Relaxed structures: Fe4Ni

Films of Fe4Ni with (110) faces were cut to different thicknesses. Each has the bulk's composition, and bare surfaces. Indices refer to the conventional cell of the ordered crystal (I4/m). On the cubic axes of the simpler crystal in which Fe and Ni aren't told apart, (110) is of the type {310}. The in-plane lattice was held at the bulk's, and all atoms relaxed.

The (110) surface of Fe4Ni (I4/m), 4.4 Å film, spin-polarized, relaxed in PBEsol (VASP):
5
Lattice="4.6464 0.0001 0 -0.8631 2.6971 0 0 0 16.579" pbc="T T F"
Fe 0.856 0.274 6.587
Fe 2.062 2.146 7.373
Ni -0.432 1.349 8.29
Fe 1.722 0.551 9.206
Fe 2.928 2.423 9.992

The (110) surface of Fe4Ni (I4/m), 8.9 Å film, spin-polarized, relaxed in PBEsol (VASP):
10
Lattice="4.6464 0.0001 0 -0.8631 2.6971 0 0 0 21.0043" pbc="T T F"
Fe 0.818 0.262 6.6
Fe 2.074 2.15 7.358
Ni 4.197 1.343 8.307
Fe 1.709 0.547 9.16
Fe 2.936 2.426 10.097
Fe 0.415 1.62 10.907
Fe 2.505 0.802 11.844
Ni 0.017 0.006 12.697
Fe 1.278 1.896 13.647
Fe 3.397 1.087 14.404

The (110) surface of Fe4Ni (I4/m), 13.3 Å film, spin-polarized, relaxed in PBEsol (VASP):
15
Lattice="4.6464 0.0001 0 -0.8631 2.6971 0 0 0 25.4296" pbc="T T F"
Fe 0.819 0.262 6.594
Fe 2.073 2.15 7.354
Ni 4.201 1.344 8.303
Fe 1.712 0.548 9.16
Fe 2.94 2.428 10.09
Fe 0.417 1.62 10.921
Fe 2.513 0.804 11.829
Ni 0 0 12.715
Fe 1.271 1.893 13.601
Fe 3.366 1.077 14.509
Fe 0.843 0.27 15.34
Fe 2.072 2.15 16.27
Ni -0.417 1.353 17.126
Fe 1.71 0.547 18.075
Fe 2.964 2.435 18.836
